Relaxed structures: ZnSnPAs

In ZnSnPAs, every As atom was replaced by Sb or Bi. Each began in the structure of ZnSnPAs, and the atoms and the lattice relaxed within its symmetry.

ZnSnPAs (Pmm2), relaxed in r2SCAN (VASP):
{"group": "Pmm2", "cell": {"a": 4.073, "b": 4.08, "c": 5.743}, "sites": [["As", "1c", 0.5, 0, 0.7729], ["P", "1b", 0, 0.5, 0.2251], ["Sn", "1d", 0.5, 0.5, 0.4914], ["Zn", "1a", 0, 0, 0.0107]]}

ZnSnPAs (Pmm2), relaxed in PBEsol (SIESTA):
{"group": "Pmm2", "cell": {"a": 4.1, "b": 4.105, "c": 5.738}, "sites": [["As", "1c", 0.5, 0, 0.7754], ["P", "1b", 0, 0.5, 0.2224], ["Sn", "1d", 0.5, 0.5, 0.4908], ["Zn", "1a", 0, 0, 0.0115]]}

ZnSnPSb (Pmm2), relaxed in r2SCAN (VASP):
{"group": "Pmm2", "cell": {"a": 4.221, "b": 4.238, "c": 5.996}, "sites": [["P", "1b", 0, 0.5, 0.223], ["Sb", "1c", 0.5, 0, 0.7735], ["Sn", "1d", 0.5, 0.5, 0.4739], ["Zn", "1a", 0, 0, 0.0296]]}

ZnSnPSb (Pmm2), relaxed in PBEsol (SIESTA):
{"group": "Pmm2", "cell": {"a": 4.245, "b": 4.251, "c": 5.983}, "sites": [["P", "1b", 0, 0.5, 0.2207], ["Sb", "1c", 0.5, 0, 0.7749], ["Sn", "1d", 0.5, 0.5, 0.4732], ["Zn", "1a", 0, 0, 0.0312]]}

ZnSnPBi (Pmm2), relaxed in PBE (GPAW):
{"group": "Pmm2", "cell": {"a": 4.283, "b": 4.332, "c": 6.274}, "sites": [["Bi", "1c", 0.5, 0, 0.7701], ["P", "1b", 0, 0.5, 0.2213], ["Sn", "1d", 0.5, 0.5, 0.465], ["Zn", "1a", 0, 0, 0.0436]]}

ZnSnPBi (Pmm2), relaxed in PBEsol (SIESTA):
{"group": "Pmm2", "cell": {"a": 4.255, "b": 4.301, "c": 6.204}, "sites": [["Bi", "1c", 0.5, 0, 0.7713], ["P", "1b", 0, 0.5, 0.2192], ["Sn", "1d", 0.5, 0.5, 0.4647], ["Zn", "1a", 0, 0, 0.0447]]}

ZnSnPSb (Pmm2), held on the lattice of ZnSnPAs, relaxed in r2SCAN (VASP):
{"group": "Pmm2", "cell": {"a": 4.073, "b": 4.08, "c": 5.742}, "sites": [["P", "1b", 0, 0.5, 0.2197], ["Sb", "1c", 0.5, 0, 0.7765], ["Sn", "1d", 0.5, 0.5, 0.4719], ["Zn", "1a", 0, 0, 0.0319]]}

ZnSnPSb (Pmm2), held on the lattice of ZnSnPAs, relaxed in PBE (GPAW):
{"group": "Pmm2", "cell": {"a": 4.12, "b": 4.128, "c": 5.796}, "sites": [["P", "1b", 0, 0.5, 0.2194], ["Sb", "1c", 0.5, 0, 0.7766], ["Sn", "1d", 0.5, 0.5, 0.4723], ["Zn", "1a", 0, 0, 0.0317]]}

ZnSnPSb (Pmm2), held on the lattice of ZnSnPAs, relaxed in PBEsol (SIESTA):
{"group": "Pmm2", "cell": {"a": 4.1, "b": 4.107, "c": 5.736}, "sites": [["P", "1b", 0, 0.5, 0.2175], ["Sb", "1c", 0.5, 0, 0.7775], ["Sn", "1d", 0.5, 0.5, 0.4714], ["Zn", "1a", 0, 0, 0.0336]]}
